Relaxed structures: TaNbAs4

Films of TaNbAs4 with (010) faces were cut to different thicknesses. Each has the bulk's composition, and bare surfaces. Indices refer to the conventional cell of the ordered crystal (Cm). The in-plane lattice was held at the bulk's, and all atoms relaxed.

The (010) surface of TaNbAs4 (Cm), 5.1 Å film, relaxed in r2SCAN (VASP):
18
Lattice="8.7431 -0.0169 0 -2.8325 7.2868 0 0 0 16.3679" pbc="T T F"
As 5.219 0.87 6.21
As 0.652 6.372 6.326
As 0.306 1.541 6.535
Nb 1.499 3.85 6.542
Ta 4.477 3.286 6.808
As 5.596 5.764 6.851
Nb 7.093 0.376 8.184
As 2.6 2.107 8.184
As 6.578 2.898 8.184
As -0.323 4.508 8.184
As 2.995 5.191 8.184
Ta -1.244 6.981 8.184
As 5.596 5.764 9.517
Ta 4.477 3.286 9.56
As 0.306 1.541 9.833
Nb 1.499 3.85 9.826
As 0.652 6.372 10.042
As 5.219 0.87 10.158

The (010) surface of TaNbAs4 (Cm), 5.1 Å film, relaxed in PBEsol (VASP):
18
Lattice="8.718 0.0002 0 -2.8102 7.2363 0 0 0 16.3679" pbc="T T F"
As 5.276 0.955 6.328
As 0.723 6.38 6.419
Nb 1.49 3.843 6.547
As 0.286 1.525 6.571
Ta 4.366 3.342 6.808
As 5.652 5.658 6.844
Nb 7.204 0.328 8.184
As 2.539 2.096 8.184
As 6.469 2.781 8.184
As -0.372 4.387 8.184
As 2.933 5.236 8.184
Ta -1.189 6.893 8.184
As 5.652 5.658 9.524
Ta 4.366 3.342 9.56
As 0.286 1.525 9.797
Nb 1.49 3.843 9.821
As 0.723 6.38 9.949
As 5.276 0.955 10.04

The (010) surface of TaNbAs4 (Cm), 6.7 Å film, relaxed in r2SCAN (VASP):
24
Lattice="8.7431 -0.0169 0 -2.8325 7.2868 0 0 0 18.0519" pbc="T T F"
As 5.221 0.865 6.37
As 0.649 6.408 6.391
As 0.387 1.644 6.501
As 5.546 5.613 6.507
Nb 1.485 3.925 6.641
Ta 4.445 3.337 6.708
Nb 7.263 0.294 8.074
Ta -1.364 6.979 8.07
As 2.64 2.148 8.203
As 6.384 2.861 8.229
As -0.444 4.425 8.205
As 3.25 5.122 8.208
As 5.344 0.773 9.847
As 0.295 1.487 9.844
As 5.595 5.783 9.849
As 0.597 6.513 9.823
Ta 4.424 3.327 9.981
Nb 1.476 3.946 9.978
Ta -1.343 6.988 11.344
Nb 7.273 0.273 11.411
As 2.591 1.978 11.545
As 3.342 5.279 11.551
As 6.437 2.756 11.661
As -0.566 4.517 11.681

The (010) surface of TaNbAs4 (Cm), 6.7 Å film, relaxed in PBEsol (VASP):
24
Lattice="8.718 0.0002 0 -2.8102 7.2363 0 0 0 18.0519" pbc="T T F"
As 5.22 0.888 6.436
As 0.365 1.63 6.546
As 0.669 6.357 6.462
As 5.573 5.591 6.551
Ta 4.419 3.346 6.725
Nb 1.498 3.894 6.661
Nb 7.246 0.304 8.094
Ta -1.352 6.93 8.095
As 2.649 2.113 8.218
As 6.373 2.843 8.223
As -0.438 4.398 8.208
As 3.225 5.125 8.231
As 5.326 0.78 9.844
As 0.271 1.507 9.821
As 5.603 5.732 9.833
As 0.609 6.461 9.828
Ta 4.412 3.312 9.957
Nb 1.482 3.922 9.958
Ta -1.345 6.964 11.327
Nb 7.263 0.276 11.39
As 2.619 1.972 11.501
As 3.319 5.248 11.506
As 6.433 2.739 11.59
As -0.544 4.506 11.616

The (010) surface of TaNbAs4 (Cm), 8.4 Å film, relaxed in r2SCAN (VASP):
30
Lattice="8.7431 -0.0169 0 -2.8325 7.2868 0 0 0 19.7358" pbc="T T F"
As 5.24 0.859 6.316
As 0.622 6.421 6.346
As 0.383 1.638 6.5
As 5.554 5.613 6.498
Nb 1.456 3.928 6.612
Ta 4.473 3.332 6.682
Nb 7.253 0.282 8.097
As 2.651 2.138 8.147
As 3.239 5.13 8.147
Ta -1.349 6.986 8.103
As 6.416 2.828 8.18
As -0.47 4.452 8.163
As 5.325 0.766 9.868
As 0.277 1.427 9.868
Ta 4.421 3.342 9.868
Nb 1.496 3.936 9.868
As 5.626 5.846 9.868
As 0.582 6.519 9.868
Nb 7.253 0.282 11.639
As 2.651 2.138 11.589
As 6.416 2.828 11.556
As -0.47 4.452 11.573
As 3.239 5.13 11.588
Ta -1.349 6.986 11.632
Ta 4.473 3.332 13.054
Nb 1.456 3.928 13.124
As 0.383 1.638 13.235
As 5.554 5.613 13.238
As 5.24 0.859 13.42
As 0.622 6.421 13.39

The (010) surface of TaNbAs4 (Cm), 8.4 Å film, relaxed in PBEsol (VASP):
30
Lattice="8.718 0.0002 0 -2.8102 7.2363 0 0 0 19.7358" pbc="T T F"
As 5.247 0.876 6.406
As 0.652 6.382 6.449
As 0.334 1.638 6.573
As 5.595 5.581 6.58
Ta 4.441 3.332 6.725
Nb 1.47 3.902 6.653
Nb 7.245 0.295 8.144
Ta -1.339 6.933 8.149
As 2.646 2.109 8.179
As 6.401 2.81 8.204
As -0.462 4.42 8.194
As 3.215 5.135 8.183
As 5.306 0.788 9.868
As 0.267 1.447 9.868
Ta 4.403 3.328 9.868
Nb 1.503 3.916 9.868
As 5.636 5.786 9.868
As 0.61 6.46 9.868
As 6.401 2.81 11.532
As -0.462 4.42 11.542
Nb 7.245 0.295 11.592
As 2.646 2.109 11.557
As 3.215 5.135 11.553
Ta -1.339 6.933 11.587
Ta 4.441 3.332 13.011
Nb 1.47 3.902 13.083
As 0.334 1.638 13.163
As 5.595 5.581 13.156
As 5.247 0.876 13.329
As 0.652 6.382 13.286

The (010) surface of TaNbAs4 (Cm), 10.1 Å film, relaxed in r2SCAN (VASP):
36
Lattice="8.7431 -0.0169 0 -2.8325 7.2868 0 0 0 21.4198" pbc="T T F"
As 5.238 0.871 6.322
As 0.636 6.414 6.357
As 0.374 1.632 6.5
As 5.561 5.619 6.493
Nb 1.461 3.914 6.614
Ta 4.465 3.35 6.676
Nb 7.243 0.286 8.087
As 2.668 2.137 8.149
Ta -1.34 6.981 8.09
As 6.411 2.832 8.169
As -0.473 4.446 8.156
As 3.226 5.128 8.152
As 5.297 0.792 9.844
As 0.269 1.448 9.821
As 5.64 5.82 9.822
As 0.609 6.486 9.844
Ta 4.432 3.343 9.889
Nb 1.479 3.929 9.886
Nb 7.267 0.277 11.534
Ta -1.356 6.995 11.53
As 2.684 2.185 11.598
As 6.397 2.834 11.576
As -0.491 4.444 11.576
As 3.224 5.083 11.599
As 5.315 0.795 13.264
As 0.27 1.493 13.267
Ta 4.447 3.329 13.33
Nb 1.456 3.938 13.333
As 5.624 5.772 13.271
As 0.623 6.484 13.251
Ta -1.323 7.002 14.744
Nb 7.248 0.262 14.806
As 2.606 1.984 14.927
As 3.329 5.267 14.92
As 6.424 2.762 15.062
As -0.55 4.523 15.098

The (010) surface of TaNbAs4 (Cm), 10.1 Å film, relaxed in PBEsol (VASP):
36
Lattice="8.718 0.0002 0 -2.8102 7.2363 0 0 0 21.4198" pbc="T T F"
As 5.233 0.893 6.407
As 0.655 6.359 6.442
As 0.314 1.638 6.584
As 5.616 5.582 6.577
Ta 4.444 3.354 6.712
Nb 1.474 3.883 6.658
Nb 7.235 0.304 8.137
Ta -1.333 6.93 8.139
As 2.679 2.107 8.188
As 6.391 2.822 8.208
As -0.457 4.415 8.198
As 3.205 5.128 8.192
As 0.261 1.469 9.832
As 5.639 5.768 9.832
As 5.281 0.808 9.855
Ta 4.41 3.331 9.903
Nb 1.497 3.906 9.902
As 0.627 6.431 9.856
Nb 7.261 0.288 11.518
Ta -1.354 6.949 11.516
As 2.685 2.15 11.587
As 6.391 2.813 11.564
As -0.483 4.426 11.565
As 3.215 5.088 11.588
As 5.307 0.797 13.222
As 0.251 1.51 13.227
As 5.633 5.726 13.232
As 0.627 6.44 13.211
Ta 4.431 3.312 13.281
Nb 1.471 3.922 13.282
Ta -1.321 6.972 14.708
Nb 7.238 0.265 14.762
As 2.662 1.964 14.842
As 3.268 5.257 14.836
As 6.419 2.741 14.978
As -0.531 4.511 15.013
